Crystal record: ZnGeN2 (Ima2)

The starting structure is that of SnGeN2 (Ima2), with Sn replaced by Zn.

We optimised the atoms and lattice with plane-wave PBEsol in Quantum ESPRESSO, keeping the symmetry. For comparison we relaxed it with the machine-learned potential PET-OMat-S.

Computing times, on virtual CPUs of a shared server
Method | k-points | One run
PBEsol (Quantum ESPRESSO) | 10×10×10 | 3 min on 8 CPUs
PET-OMat-S | n/a | under 1 s on 1 CPU
One run is the wall time to compute the 8-atom cell from scratch, at fixed geometry with those k-points, plus any analysis of its bands, orbitals and charges, which differs between methods.

A machine-learned potential finds that this structure, once disturbed, distorts and gains at least 420 meV per atom. The density of states is a broadened average over interpolated bands, and can be 20% or more from the value at the Fermi level itself. The orbitals' densities at the program's own Fermi level add up to more than the PBEsol density of states. Two such values in three are over 10% too low, and some by half.

data_ZnGeN2
_symmetry_space_group_name_H-M 'Ima2'
_symmetry_Int_Tables_number 46
_cell_length_a 5.511
_cell_length_b 7.375
_cell_length_c 5.26
_cell_angle_alpha 90
_cell_angle_beta 90
_cell_angle_gamma 90
loop_
_atom_site_label
_atom_site_fract_x
_atom_site_fract_y
_atom_site_fract_z
N1 0.75 0.141 0.0912
N2 0 0 0.5919
Zn1 0.25 0.0621 0.3201
Ge1 0.25 0.6331 0.2468

At 0 K, PET-OMat-S finds it unstable, with imaginary vibration at the zone centre (down to 168i cm⁻¹). In PBEsol another structure, of space group Pna21, lies 463 meV/atom lower.

Property | Method and value
Formation energy (eV/atom) | PBEsol gives 0.134, PET-OMat-S gives 0.175
Volume per atom (Å³) | PBEsol gives 13.36, PET-OMat-S gives 13.85
Density of states at E_F (states/eV per atom) | PBEsol gives 0.03

It has no band gap in PBEsol, and the states at the Fermi level are mainly N p.

A sample of this composition has been made, with a cell that fits Pna21 (Blanton et al., 2017).